Relaxed structures: Sc4Pd2AgIn

Films of Sc4Pd2AgIn with (10-10) faces were cut to different thicknesses. Each has the bulk's composition, and bare surfaces. Indices refer to the conventional cell of the ordered crystal (R-3m). The in-plane lattice was held at the bulk's, and all atoms relaxed.

The (10-10) surface of Sc4Pd2AgIn (R-3m), 4.1 Å film, relaxed in r2SCAN:
24
Lattice="23.5303 0 0 0 4.7881 0 0 0 15.7392" pbc="T T F"
In 19.669 2.394 6.225
Sc 4.777 2.394 6.381
Ag 7.82 2.394 6.382
Sc 16.414 2.394 6.422
Sc 22.672 2.394 6.612
Sc 10.707 2.394 6.777
Pd 1.957 2.394 7.126
Pd 13.629 2.394 7.174
Pd 21.42 0 7.556
Sc 6.993 0 7.668
Sc 18.595 0 7.739
In 3.922 0 7.87
Ag 15.687 0 7.87
Sc 12.779 0 8.001
Sc 0.85 0 8.071
Pd 9.954 0 8.183
Pd 5.887 2.394 8.613
Pd 17.745 2.394 8.565
Sc 20.667 2.394 8.963
Sc 8.702 2.394 9.127
Sc 14.96 2.394 9.318
Ag 0.024 2.394 9.358
Sc 3.067 2.394 9.358
In 11.705 2.394 9.514

The (10-10) surface of Sc4Pd2AgIn (R-3m), 4.1 Å film, relaxed in PBEsol:
24
Lattice="23.3167 0 0 0 4.7444 0 0 0 15.7392" pbc="T T F"
In 19.499 2.372 6.242
Sc 4.725 2.372 6.37
Ag 7.755 2.372 6.415
Sc 16.255 2.372 6.42
Sc 22.486 2.372 6.616
Sc 10.606 2.372 6.78
Pd 1.958 2.372 7.139
Pd 13.512 2.372 7.19
Pd 21.237 0 7.56
Sc 6.92 0 7.659
Sc 18.432 0 7.732
In 3.886 0 7.87
Ag 15.544 0 7.87
Sc 12.657 0 8.007
Sc 0.853 0 8.08
Pd 9.852 0 8.179
Pd 17.577 2.372 8.549
Pd 5.814 2.372 8.6
Sc 20.483 2.372 8.959
Sc 8.603 2.372 9.123
Ag 0.018 2.372 9.324
Sc 14.834 2.372 9.319
Sc 3.047 2.372 9.369
In 11.59 2.372 9.498

The (10-10) surface of Sc4Pd2AgIn (R-3m), 5.5 Å film, relaxed in r2SCAN:
32
Lattice="23.5303 0 0 0 4.7881 0 0 0 17.1088" pbc="T T F"
In 19.39 2.394 6.175
Sc 5.031 2.394 6.383
Sc 16.416 2.394 6.525
Ag 7.959 2.394 6.669
Sc 22.296 2.394 6.694
Pd 1.928 2.394 6.792
Sc 10.821 2.394 6.864
Pd 13.628 2.394 7.051
In 3.819 0 7.289
Sc 0.901 0 7.713
Sc 6.92 0 7.763
Sc 18.747 0 7.829
Ag 15.742 0 7.895
Sc 12.786 0 7.98
Pd 9.952 0 8.184
Pd 21.699 0 8.221
Pd 5.735 2.394 8.925
Pd 17.518 2.394 8.887
Sc 2.901 2.394 9.129
Ag 23.475 2.394 9.213
Sc 8.767 2.394 9.346
Sc 20.471 2.394 9.28
Sc 14.786 2.394 9.396
In 11.868 2.394 9.819
Pd 2.059 0 10.057
Sc 4.866 0 10.245
Pd 13.758 0 10.316
Ag 7.728 0 10.44
Sc 16.921 0 10.415
Sc 22.801 0 10.584
Sc 10.656 0 10.726
In 19.827 0 10.934

The (10-10) surface of Sc4Pd2AgIn (R-3m), 5.5 Å film, relaxed in PBEsol:
32
Lattice="23.3167 0 0 0 4.7444 0 0 0 17.1088" pbc="T T F"
In 19.247 2.372 6.237
Sc 4.97 2.372 6.404
Sc 16.273 2.372 6.546
Ag 7.871 2.372 6.692
Sc 22.151 2.372 6.685
Pd 1.934 2.372 6.832
Sc 10.703 2.372 6.833
Pd 13.504 2.372 7.046
In 3.788 0 7.365
Sc 0.894 0 7.73
Sc 6.849 0 7.777
Sc 12.657 0 7.94
Ag 15.586 0 7.903
Sc 18.532 0 7.859
Pd 9.86 0 8.177
Pd 21.492 0 8.192
Pd 5.684 2.372 8.932
Pd 17.369 2.372 8.916
Sc 2.887 2.372 9.169
Sc 20.329 2.372 9.249
Ag 23.276 2.372 9.206
Sc 8.696 2.372 9.332
Sc 14.65 2.372 9.379
In 11.756 2.372 9.744
Pd 2.041 0 10.063
Sc 4.842 0 10.276
Pd 13.61 0 10.277
Ag 7.674 0 10.417
Sc 16.71 0 10.424
Sc 22.588 0 10.563
Sc 10.575 0 10.705
In 19.614 0 10.872

The (10-10) surface of Sc4Pd2AgIn (R-3m), 6.8 Å film, relaxed in r2SCAN:
40
Lattice="23.5303 0 0 0 4.7881 0 0 0 18.4783" pbc="T T F"
Ag 7.953 2.394 6.386
Sc 10.875 2.394 6.499
In 19.504 2.394 6.522
Sc 5.062 2.394 6.611
Sc 22.472 2.394 6.604
Sc 16.503 2.394 6.694
Pd 1.854 2.394 6.852
Pd 13.699 2.394 7.012
In 3.695 0 7.184
Sc 6.934 0 7.651
Sc 12.858 0 7.828
Sc 0.857 0 7.865
Pd 10.028 0 7.938
Pd 21.576 0 7.965
Ag 15.76 0 8.086
Sc 18.673 0 8.267
Sc 8.792 2.394 9.025
Sc 2.905 2.394 9.14
Pd 17.575 2.394 9.127
Ag 0 2.394 9.239
In 11.765 2.394 9.239
Sc 20.625 2.394 9.338
Pd 5.955 2.394 9.352
Sc 14.738 2.394 9.454
Sc 4.857 0 10.212
Ag 7.77 0 10.392
Pd 1.954 0 10.513
Pd 13.503 0 10.54
Sc 10.672 0 10.65
Sc 22.673 0 10.613
Sc 16.596 0 10.827
In 19.836 0 11.295
Pd 9.831 2.394 11.466
Pd 21.676 2.394 11.626
Sc 7.027 2.394 11.784
Sc 1.059 2.394 11.875
Sc 18.468 2.394 11.868
In 4.027 2.394 11.956
Sc 12.656 2.394 11.979
Ag 15.577 2.394 12.093

The (10-10) surface of Sc4Pd2AgIn (R-3m), 6.8 Å film, relaxed in PBEsol:
40
Lattice="23.3167 0 0 0 4.7444 0 0 0 18.4783" pbc="T T F"
Ag 7.873 2.372 6.435
Sc 10.762 2.372 6.518
In 19.336 2.372 6.518
Sc 5.009 2.372 6.629
Sc 22.296 2.372 6.609
Sc 16.347 2.372 6.704
Pd 1.858 2.372 6.887
Pd 13.573 2.372 7.02
In 3.657 0 7.233
Sc 6.851 0 7.681
Sc 12.728 0 7.829
Sc 0.847 0 7.882
Pd 9.925 0 7.956
Pd 21.377 0 7.963
Ag 15.609 0 8.088
Sc 18.496 0 8.239
Sc 8.714 2.372 9.037
Pd 17.414 2.372 9.129
Ag 0 2.372 9.239
Sc 2.882 2.372 9.171
In 11.658 2.372 9.239
Pd 5.903 2.372 9.35
Sc 20.435 2.372 9.307
Sc 14.603 2.372 9.441
Sc 4.821 0 10.24
Ag 7.707 0 10.39
Pd 1.939 0 10.515
Pd 13.392 0 10.522
Sc 10.588 0 10.649
Sc 22.47 0 10.597
Sc 16.466 0 10.798
In 19.66 0 11.245
Pd 9.744 2.372 11.459
Pd 21.458 2.372 11.592
Sc 6.97 2.372 11.775
Sc 18.308 2.372 11.85
Sc 1.02 2.372 11.869
In 3.981 2.372 11.96
Sc 12.554 2.372 11.96
Ag 15.444 2.372 12.043
